Relaxed structures: Hf3ZrSe8

Biaxial strain was applied to a sheet of Hf3ZrSe8 in its plane. Positive strain is tensile. Only the atoms relaxed in the strained cells.

A sheet of Hf3ZrSe8, relaxed in r2SCAN (GPAW):
12
Lattice="7.5651 0 0 -3.7826 6.5516 0 0 0 16.0684" pbc="T T F"
Se 1.905 1.1 6.479
Se 5.66 1.1 6.479
Se 0 4.368 6.484
Se 3.783 4.352 6.479
Zr 0 0 8.034
Hf 3.783 0 8.034
Hf -1.891 3.276 8.034
Hf 1.891 3.276 8.034
Se 0 2.2 9.589
Se 3.783 2.184 9.584
Se -1.877 5.452 9.589
Se 1.877 5.452 9.589

A sheet of Hf3ZrSe8, +0.75% biaxial strain in its plane, relaxed in PBE (VASP):
12
Lattice="7.6118 0 0 -3.8059 6.592 0 0 0 16.0684" pbc="T T F"
Se 1.918 1.107 6.471
Se 5.694 1.107 6.471
Se 0 4.395 6.476
Se 3.806 4.378 6.471
Zr 0 0 8.034
Hf 3.806 0 8.034
Hf -1.903 3.296 8.034
Hf 1.903 3.296 8.034
Se 0 2.214 9.598
Se 3.806 2.197 9.593
Se -1.888 5.485 9.598
Se 1.888 5.485 9.598

A sheet of Hf3ZrSe8, +0.75% biaxial strain in its plane, relaxed in r2SCAN (GPAW):
12
Lattice="7.6222 0 0 -3.8111 6.601 0 0 0 16.0684" pbc="T T F"
Se 1.92 1.108 6.491
Se 5.702 1.108 6.491
Se 0 4.401 6.496
Se 3.811 4.384 6.491
Zr 0 0 8.034
Hf 3.811 0 8.034
Hf -1.906 3.3 8.034
Hf 1.906 3.3 8.034
Se 0 2.217 9.577
Se 3.811 2.2 9.572
Se -1.891 5.493 9.577
Se 1.891 5.493 9.577

A sheet of Hf3ZrSe8, +1.5% biaxial strain in its plane, relaxed in PBE (VASP):
12
Lattice="7.6685 0 0 -3.8342 6.6411 0 0 0 16.0684" pbc="T T F"
Se 1.932 1.116 6.483
Se 5.736 1.116 6.483
Se 0 4.427 6.488
Se 3.834 4.41 6.483
Zr 0 0 8.034
Hf 3.834 0 8.034
Hf -1.917 3.321 8.034
Hf 1.917 3.321 8.034
Se 0 2.231 9.585
Se 3.834 2.214 9.58
Se -1.902 5.526 9.585
Se 1.902 5.526 9.585

A sheet of Hf3ZrSe8, +1.5% biaxial strain in its plane, relaxed in r2SCAN (GPAW):
12
Lattice="7.6789 0 0 -3.8394 6.6501 0 0 0 16.0684" pbc="T T F"
Se 1.934 1.117 6.504
Se 5.745 1.117 6.504
Se 0 4.433 6.509
Se 3.839 4.417 6.504
Zr 0 0 8.034
Hf 3.839 0 8.034
Hf -1.92 3.325 8.034
Hf 1.92 3.325 8.034
Se 0 2.234 9.564
Se 3.839 2.217 9.56
Se -1.905 5.533 9.564
Se 1.905 5.533 9.564

A sheet of Hf3ZrSe8, +2.25% biaxial strain in its plane, relaxed in PBE (VASP):
12
Lattice="7.7251 0 0 -3.8626 6.6902 0 0 0 16.0684" pbc="T T F"
Se 1.947 1.124 6.496
Se 5.778 1.124 6.496
Se 3.863 4.442 6.496
Se 0 4.46 6.501
Zr 0 0 8.034
Hf 3.863 0 8.034
Hf -1.931 3.345 8.034
Hf 1.931 3.345 8.034
Se 0 2.248 9.572
Se 3.863 2.23 9.567
Se -1.916 5.566 9.572
Se 1.916 5.566 9.572

A sheet of Hf3ZrSe8, +2.25% biaxial strain in its plane, relaxed in r2SCAN (GPAW):
12
Lattice="7.7356 0 0 -3.8678 6.6993 0 0 0 16.0684" pbc="T T F"
Se 1.949 1.125 6.517
Se 5.787 1.125 6.517
Se 3.868 4.449 6.517
Se 0 4.466 6.521
Zr 0 0 8.034
Hf 3.868 0 8.034
Hf -1.934 3.35 8.034
Hf 1.934 3.35 8.034
Se 3.868 2.233 9.547
Se 0 2.25 9.551
Se -1.919 5.574 9.551
Se 1.919 5.574 9.551
